Relaxed structures: Sr4MgZn3

In Sr4MgZn3, a fraction x of the Sr atoms was replaced by Ca. Every composition used one cell of 16 atoms with 8 of these sites, and the atoms and the lattice relaxed.

Sr7CaMg2Zn6 (Fmm2), relaxed in PBEsol (VASP):
{"group": "Fmm2", "cell": {"a": 10.961, "b": 15.454, "c": 10.944}, "sites": [["Ca", "4a", 0, 0, 0.8581], ["Mg", "8c", 0, 0.1131, 0.1123], ["Sr", "4a", 0, 0, 0.3866], ["Sr", "8b", 0.25, 0.25, 0.1267], ["Sr", "8c", 0, 0.2452, 0.3739], ["Sr", "8d", 0.2349, 0, 0.6271], ["Zn", "8c", 0, 0.1311, 0.6309], ["Zn", "16e", 0.2401, 0.1213, 0.8783]]}

Sr2Ca2MgZn3 (Fmmm), relaxed in PBEsol (VASP):
{"group": "Fmmm", "cell": {"a": 10.738, "b": 10.739, "c": 15.144}, "sites": [["Ca", "8c", 0, 0.25, 0.25], ["Ca", "8g", 0.2362, 0, 0], ["Mg", "8i", 0, 0, 0.3841], ["Sr", "8d", 0.25, 0, 0.25], ["Sr", "8h", 0, 0.2346, 0], ["Zn", "8i", 0, 0, 0.1342], ["Zn", "16j", 0.25, 0.25, 0.1242]]}

SrCa3MgZn3 (Fmmm), relaxed in PBEsol (VASP):
{"group": "Fmmm", "cell": {"a": 10.567, "b": 10.618, "c": 14.879}, "sites": [["Ca", "8c", 0, 0.25, 0.25], ["Ca", "8d", 0.25, 0, 0.25], ["Ca", "8g", 0.2369, 0, 0.5], ["Mg", "8i", 0, 0, 0.1204], ["Sr", "8h", 0, 0.2347, 0.5], ["Zn", "8i", 0, 0, 0.3609], ["Zn", "16j", 0.25, 0.25, 0.1304]]}

Ca4MgZn3 (I4/mmm), relaxed in PBEsol (VASP):
{"group": "I4/mmm", "cell": {"a": 7.361, "c": 14.752}, "sites": [["Ca", "8f", 0.25, 0.25, 0.25], ["Ca", "8h", 0.2342, 0.2342, 0.5], ["Mg", "4e", 0, 0, 0.1158], ["Zn", "4e", 0, 0, 0.3651], ["Zn", "8g", 0, 0.5, 0.1239]]}
